Crystal record: Ga2B3N4P (R3m)

The starting structure is that of BN (F-43m), with 2/5 of the B replaced by Ga and 1/5 of the N replaced by P in one ordered arrangement.

Structure relaxed by PBEsol in the program VASP. Also run on that structure: r2SCAN (VASP). Relaxed separately: the machine-learned potential SevenNet-l3i5.

Computing times, on virtual CPUs of a shared server
Method | k-points | One run
PBEsol (VASP) | 10×10×10 | 3.5 min on 1 CPU
r2SCAN (VASP) | 10×10×10 | 5.5 min on 2 CPUs
SevenNet-l3i5 | n/a | 1.5 s on 1 CPU
One run is the wall time to compute the 10-atom cell from scratch, at fixed geometry with those k-points, plus any analysis of its bands, orbitals and charges, which differs between methods.

A machine-learned potential finds that this structure, once disturbed, distorts and gains at least 180 meV per atom. The formation energy's elemental references include orthorhombic P.

The crystal is trigonal, R3m (No. 160, hexagonal axes), with a = 2.956 Å, c = 36.564 Å. Its sites are B 3a (0, 0, 0.9977), 3a (0, 0, 0.3880), 3a (0, 0, 0.2020); N 3a (0, 0, 0.3454), 3a (0, 0, 0.1610), 3a (0, 0, 0.5493), 3a (0, 0, 0.9567); P 3a (0, 0, 0.7423); Ga 3a (0, 0, 0.8058), 3a (0, 0, 0.6020).

Property | Method and value
Band gap (eV) | PBEsol gives 0.43, r2SCAN gives 0.75
Formation energy (eV/atom) | PBEsol gives −0.508, SevenNet-l3i5 gives −0.399
Volume per atom (Å³) | PBEsol gives 9.22, SevenNet-l3i5 gives 9.26
Harmonic-mean electron mass (m_e) | PBEsol gives 0.451
Harmonic-mean hole mass (m_e) | PBEsol gives 0.39

In PBEsol the gap is indirect; the valence edge is mainly B p and P p.

At 0 K, SevenNet-l3i5 finds it unstable against strain.